Relaxed structures: Au8Cu3

One point defect at a time was put into Au8Cu3: Cu vacancy (next to 12 Au); Au vacancy (site 4 of 4); H interstitial. The perfect cell has 33 atoms. Its lattice was held, and the atoms relaxed.

Au8Cu3 (C2/m), relaxed in r2SCAN:
{"group": "C2/m", "cell": {"a": 9.217, "b": 3.771, "c": 10.568, "beta": 106.12}, "sites": [["Au", "4i", 0.0443, 0.5, 0.8159], ["Au", "4i", 0.1277, 0.5, 0.4551], ["Au", "4i", 0.1921, 0, 0.2775], ["Au", "4i", 0.2176, 0.5, 0.0871], ["Cu", "2a", 0, 0, 0], ["Cu", "4i", 0.0898, 0, 0.6329]]}

Au8Cu3 (C2/m), relaxed in PBEsol:
{"group": "C2/m", "cell": {"a": 9.041, "b": 3.803, "c": 10.396, "beta": 106.05}, "sites": [["Au", "4i", 0.0452, 0.5, 0.816], ["Au", "4i", 0.1294, 0.5, 0.4552], ["Au", "4i", 0.1885, 0, 0.2763], ["Au", "4i", 0.2199, 0.5, 0.088], ["Cu", "2a", 0, 0, 0], ["Cu", "4i", 0.0903, 0, 0.6332]]}

A neutral Cu vacancy (next to 12 Au) in Au8Cu3 (C2/m), 33-atom cell, relaxed in r2SCAN:
{"group": "C2/m", "cell": {"a": 9.217, "b": 11.312, "c": 10.568, "beta": 106.12}, "sites": [["Au", "4i", 0.0478, 0.5, 0.817], ["Au", "4i", 0.1271, 0.5, 0.4535], ["Au", "4i", 0.1905, 0, 0.2768], ["Au", "4i", 0.2179, 0.5, 0.0873], ["Au", "8j", 0.0445, 0.1663, 0.8163], ["Au", "8j", 0.1281, 0.1663, 0.4553], ["Au", "8j", 0.1909, 0.3329, 0.2763], ["Au", "8j", 0.2147, 0.1656, 0.0854], ["Cu", "4g", 0, 0.3324, 0], ["Cu", "4i", 0.0904, 0, 0.6354], ["Cu", "8j", 0.0903, 0.3336, 0.6321]]}

A neutral Cu vacancy (next to 12 Au) in Au8Cu3 (C2/m), 33-atom cell, relaxed in PBEsol:
{"group": "C2/m", "cell": {"a": 9.041, "b": 11.409, "c": 10.396, "beta": 106.05}, "sites": [["Au", "4i", 0.0475, 0.5, 0.8171], ["Au", "4i", 0.1288, 0.5, 0.4535], ["Au", "4i", 0.1881, 0, 0.2759], ["Au", "4i", 0.2202, 0.5, 0.0883], ["Au", "8j", 0.0447, 0.1657, 0.8169], ["Au", "8j", 0.1296, 0.1663, 0.4551], ["Au", "8j", 0.1883, 0.3328, 0.2753], ["Au", "8j", 0.2182, 0.1658, 0.0869], ["Cu", "4g", 0, 0.3323, 0], ["Cu", "4i", 0.0907, 0, 0.6352], ["Cu", "8j", 0.0906, 0.3335, 0.6328]]}

A neutral Au vacancy (site 4 of 4) in Au8Cu3 (C2/m), 33-atom cell, relaxed in r2SCAN:
32
Lattice="4.6083 5.6558 0.008 -4.6083 5.6558 -0.008 -2.9519 0 10.1473" pbc="T T T"
Cu -0.002 3.69 0.028
Cu -4.436 5.656 0.012
Cu -0.002 7.622 0.028
Au 1.566 5.656 0.892
Au -2.704 3.768 0.953
Au -2.704 7.543 0.953
Au -0.959 1.724 1.876
Au -0.959 9.588 1.876
Au 0.786 3.768 2.749
Au 0.786 7.544 2.749
Au -3.475 5.656 2.801
Cu -1.883 3.712 3.689
Cu 2.521 5.656 3.718
Cu -1.883 7.6 3.689
Au -0.207 5.656 4.528
Au -0.186 1.816 4.61
Au -0.186 9.495 4.61
Au -2.835 1.904 5.503
Au -2.772 5.656 5.528
Au -2.835 9.407 5.503
Cu -1.036 3.755 6.389
Cu -5.696 5.656 6.406
Cu -1.036 7.557 6.389
Au 0.721 5.656 7.32
Au -3.906 3.772 7.35
Au -3.906 7.539 7.35
Au -1.971 1.872 8.305
Au -1.987 5.656 8.262
Au -1.971 9.439 8.305
Au -0.082 3.816 9.294
Au -0.082 7.495 9.294
Au -4.611 5.656 9.375

A neutral Au vacancy (site 4 of 4) in Au8Cu3 (C2/m), 33-atom cell, relaxed in PBEsol:
32
Lattice="4.5204 5.7046 0.0088 -4.5204 5.7046 -0.0088 -2.8936 0 9.9854" pbc="T T T"
Cu 0.001 3.73 0.012
Cu -4.389 5.705 0.012
Cu 0.001 7.68 0.012
Au -2.655 3.808 0.942
Au 1.563 5.705 0.889
Au -2.655 7.602 0.942
Au -0.942 1.763 1.842
Au -0.942 9.646 1.842
Au 0.771 3.807 2.698
Au -3.436 5.705 2.746
Au 0.771 7.603 2.698
Cu -1.863 3.747 3.642
Cu -1.863 7.662 3.642
Cu 2.507 5.705 3.651
Au -0.194 5.705 4.448
Au -0.152 1.85 4.536
Au -0.152 9.559 4.536
Au -2.781 1.903 5.417
Au -2.734 5.705 5.446
Au -2.781 9.506 5.417
Cu -1.014 3.787 6.296
Cu -5.556 5.705 6.306
Cu -1.014 7.622 6.296
Au -3.802 3.795 7.244
Au 0.717 5.705 7.213
Au -3.802 7.614 7.244
Au -1.953 5.705 8.137
Au -1.934 1.874 8.174
Au -1.934 9.536 8.174
Au -0.112 3.839 9.133
Au -0.112 7.571 9.133
Au -4.546 5.705 9.214

A neutral H interstitial in Au8Cu3 (C2/m), 33-atom cell, relaxed in r2SCAN:
34
Lattice="4.6083 5.6558 0.008 -4.6083 5.6558 -0.008 -2.9519 0 10.1473" pbc="T T T"
Cu -0.015 3.771 0.004
Cu 4.564 5.656 0.029
Cu -0.015 7.541 0.004
Au -2.882 3.785 0.892
Au 1.755 5.656 0.887
Au -2.882 7.527 0.892
Au -0.961 1.928 1.866
Au -0.981 5.656 1.863
Au -0.961 9.384 1.866
Au 0.945 3.817 2.812
Au -3.705 5.656 2.825
Au 0.945 7.495 2.812
Cu 2.802 5.656 3.631
Cu -1.968 3.766 3.729
Cu -1.968 7.545 3.729
Au -0.141 1.976 4.617
Au -0.273 5.656 4.622
Au -0.141 9.336 4.617
H 2.41 5.656 5.32
Au -2.785 1.845 5.542
Au -2.867 5.656 5.546
Au -2.785 9.466 5.542
Cu -1.108 3.774 6.443
Cu -1.108 7.538 6.443
Cu -5.532 5.656 6.459
Au -3.904 3.722 7.336
Au -3.904 7.59 7.336
Au 0.6 5.656 7.364
Au -2.03 1.845 8.303
Au -2.053 5.656 8.306
Au -2.03 9.467 8.303
Au -4.718 5.656 9.248
Au -0.133 3.755 9.281
Au -0.133 7.556 9.281

A neutral H interstitial in Au8Cu3 (C2/m), 33-atom cell, relaxed in PBEsol:
34
Lattice="4.5204 5.7046 0.0088 -4.5204 5.7046 -0.0088 -2.8936 0 9.9854" pbc="T T T"
Cu -0.015 3.801 0.005
Cu 4.492 5.705 0.024
Cu -0.015 7.609 0.005
Au -2.8 3.811 0.886
Au 1.732 5.705 0.883
Au -2.8 7.598 0.886
Au -0.949 1.923 1.833
Au -0.96 5.705 1.832
Au -0.949 9.487 1.833
Au 0.895 3.828 2.755
Au -3.641 5.705 2.763
Au 0.895 7.581 2.755
Cu 2.709 5.705 3.586
Cu -1.91 3.799 3.661
Cu -1.91 7.61 3.661
Au -0.134 1.956 4.546
Au -0.23 5.705 4.546
Au -0.134 9.454 4.546
H 2.261 5.705 5.269
Au -2.754 1.881 5.448
Au -2.754 9.528 5.448
Au -2.802 5.705 5.455
Cu -1.061 3.804 6.34
Cu -1.061 7.606 6.34
Cu -5.449 5.705 6.354
Au -3.805 3.77 7.232
Au -3.805 7.639 7.232
Au 0.642 5.705 7.264
Au -1.98 1.874 8.17
Au -1.999 5.705 8.168
Au -1.98 9.535 8.17
Au -0.143 3.793 9.12
Au -4.645 5.705 9.098
Au -0.143 7.617 9.12
